Relaxed structures: TiNbCN

Films of TiNbCN with (11-20) faces were cut to different thicknesses. Each has the bulk's composition, and bare surfaces. The in-plane lattice was held at the bulk's, and all atoms relaxed.

The (11-20) surface of TiNbCN (R3m), 7.6 Å film, relaxed in PBEsol (VASP):
20
Lattice="5.3374 -0.0002 0 -1.7541 5.0013 0 0 0 19.1197" pbc="T T F"
C 2.68 3.788 6.475
N 0.86 1.235 6.559
Nb 2.618 0.011 6.675
Ti -0.801 2.485 6.702
Nb 1.835 2.531 7.916
C 3.606 1.254 7.999
N -0.021 3.73 8.018
Ti 3.563 4.998 7.953
N 0.86 1.237 9.56
Ti 4.424 2.485 9.56
C 2.721 3.751 9.56
Nb 0.94 4.973 9.56
C 3.606 1.254 11.121
N -0.021 3.73 11.101
Nb 1.835 2.531 11.204
Ti 3.563 4.998 11.167
Nb 2.618 0.011 12.445
Ti -0.801 2.485 12.418
N 0.86 1.235 12.561
C 2.68 3.788 12.645
